Relaxed structures: YSc2Au3

In YSc2Au3, every Sc atom was replaced by Zr or Lu. Each began in the structure of YSc2Au3, and the atoms and the lattice relaxed within its symmetry.

YSc2Au3 (P4/mmm), relaxed in PBEsol (GPAW):
{"group": "P4/mmm", "cell": {"a": 3.428, "c": 10.228}, "sites": [["Au", "1d", 0.5, 0.5, 0.5], ["Au", "2h", 0.5, 0.5, 0.1888], ["Sc", "2g", 0, 0, 0.3399], ["Y", "1a", 0, 0, 0]]}

YSc2Au3 (P4/mmm), relaxed in rev-vdW-DF2 (VASP):
{"group": "P4/mmm", "cell": {"a": 3.449, "c": 10.282}, "sites": [["Au", "1d", 0.5, 0.5, 0.5], ["Au", "2h", 0.5, 0.5, 0.1878], ["Sc", "2g", 0, 0, 0.34], ["Y", "1a", 0, 0, 0]]}

YSc2Au3 (P4/mmm), relaxed in OFR2 (VASP):
{"group": "P4/mmm", "cell": {"a": 3.434, "c": 10.223}, "sites": [["Au", "1d", 0.5, 0.5, 0.5], ["Au", "2h", 0.5, 0.5, 0.1887], ["Sc", "2g", 0, 0, 0.3398], ["Y", "1a", 0, 0, 0]]}

YSc2Au3 (P4/mmm), relaxed in LAK (VASP):
{"group": "P4/mmm", "cell": {"a": 3.507, "c": 10.447}, "sites": [["Au", "1d", 0.5, 0.5, 0.5], ["Au", "2h", 0.5, 0.5, 0.1882], ["Sc", "2g", 0, 0, 0.3402], ["Y", "1a", 0, 0, 0]]}

YSc2Au3 (P4/mmm), relaxed in optB88-vdW (SIESTA):
{"group": "P4/mmm", "cell": {"a": 3.44, "c": 10.336}, "sites": [["Au", "1d", 0.5, 0.5, 0.5], ["Au", "2h", 0.5, 0.5, 0.1866], ["Sc", "2g", 0, 0, 0.3401], ["Y", "1a", 0, 0, 0]]}

YZr2Au3 (P4/mmm), unstable to distortion according to a learned potential, relaxed in PBEsol (GPAW):
{"group": "P4/mmm", "cell": {"a": 3.493, "c": 10.014}, "sites": [["Au", "1d", 0.5, 0.5, 0.5], ["Au", "2h", 0.5, 0.5, 0.1881], ["Y", "1a", 0, 0, 0], ["Zr", "2g", 0, 0, 0.341]]}

YZr2Au3 (P4/mmm), unstable to distortion according to a learned potential, relaxed in OFR2 (VASP):
{"group": "P4/mmm", "cell": {"a": 3.506, "c": 9.989}, "sites": [["Au", "1d", 0.5, 0.5, 0.5], ["Au", "2h", 0.5, 0.5, 0.189], ["Y", "1a", 0, 0, 0], ["Zr", "2g", 0, 0, 0.3411]]}

YZr2Au3 (P4/mmm), unstable to distortion according to a learned potential, relaxed in optB88-vdW (SIESTA):
{"group": "P4/mmm", "cell": {"a": 3.483, "c": 10.295}, "sites": [["Au", "1d", 0.5, 0.5, 0.5], ["Au", "2h", 0.5, 0.5, 0.182], ["Y", "1a", 0, 0, 0], ["Zr", "2g", 0, 0, 0.3404]]}

YLu2Au3 (P4/mmm), relaxed in PBEsol (GPAW):
{"group": "P4/mmm", "cell": {"a": 3.515, "c": 10.45}, "sites": [["Au", "1d", 0.5, 0.5, 0.5], ["Au", "2h", 0.5, 0.5, 0.1744], ["Lu", "2g", 0, 0, 0.3358], ["Y", "1a", 0, 0, 0]]}

YLu2Au3 (P4/mmm), relaxed in rev-vdW-DF2 (VASP):
{"group": "P4/mmm", "cell": {"a": 3.537, "c": 10.508}, "sites": [["Au", "1d", 0.5, 0.5, 0.5], ["Au", "2h", 0.5, 0.5, 0.1741], ["Lu", "2g", 0, 0, 0.3357], ["Y", "1a", 0, 0, 0]]}

YLu2Au3 (P4/mmm), relaxed in OFR2 (VASP):
{"group": "P4/mmm", "cell": {"a": 3.512, "c": 10.451}, "sites": [["Au", "1d", 0.5, 0.5, 0.5], ["Au", "2h", 0.5, 0.5, 0.1754], ["Lu", "2g", 0, 0, 0.336], ["Y", "1a", 0, 0, 0]]}

YLu2Au3 (P4/mmm), relaxed in LAK (VASP):
{"group": "P4/mmm", "cell": {"a": 3.583, "c": 10.712}, "sites": [["Au", "1d", 0.5, 0.5, 0.5], ["Au", "2h", 0.5, 0.5, 0.1757], ["Lu", "2g", 0, 0, 0.3366], ["Y", "1a", 0, 0, 0]]}

YLu2Au3 (P4/mmm), relaxed in optB88-vdW (SIESTA):
{"group": "P4/mmm", "cell": {"a": 3.534, "c": 10.516}, "sites": [["Au", "1d", 0.5, 0.5, 0.5], ["Au", "2h", 0.5, 0.5, 0.174], ["Lu", "2g", 0, 0, 0.3356], ["Y", "1a", 0, 0, 0]]}

YLu2Au3 (P4/mmm), held on the lattice of YSc2Au3, relaxed in r2SCAN (VASP):
{"group": "P4/mmm", "cell": {"a": 3.462, "c": 10.3}, "sites": [["Au", "1d", 0.5, 0.5, 0.5], ["Au", "2h", 0.5, 0.5, 0.175], ["Lu", "2g", 0, 0, 0.3356], ["Y", "1a", 0, 0, 0]]}

YLu2Au3 (P4/mmm), held on the lattice of YSc2Au3, relaxed in PBEsol (GPAW):
{"group": "P4/mmm", "cell": {"a": 3.428, "c": 10.229}, "sites": [["Au", "1d", 0.5, 0.5, 0.5], ["Au", "2h", 0.5, 0.5, 0.1741], ["Lu", "2g", 0, 0, 0.3357], ["Y", "1a", 0, 0, 0]]}

YLu2Au3 (P4/mmm), held on the lattice of YSc2Au3, relaxed in OFR2 (VASP):
{"group": "P4/mmm", "cell": {"a": 3.434, "c": 10.225}, "sites": [["Au", "1d", 0.5, 0.5, 0.5], ["Au", "2h", 0.5, 0.5, 0.1751], ["Lu", "2g", 0, 0, 0.3359], ["Y", "1a", 0, 0, 0]]}

YLu2Au3 (P4/mmm), held on the lattice of YSc2Au3, relaxed in optB88-vdW (SIESTA):
{"group": "P4/mmm", "cell": {"a": 3.44, "c": 10.337}, "sites": [["Au", "1d", 0.5, 0.5, 0.5], ["Au", "2h", 0.5, 0.5, 0.1735], ["Lu", "2g", 0, 0, 0.3357], ["Y", "1a", 0, 0, 0]]}
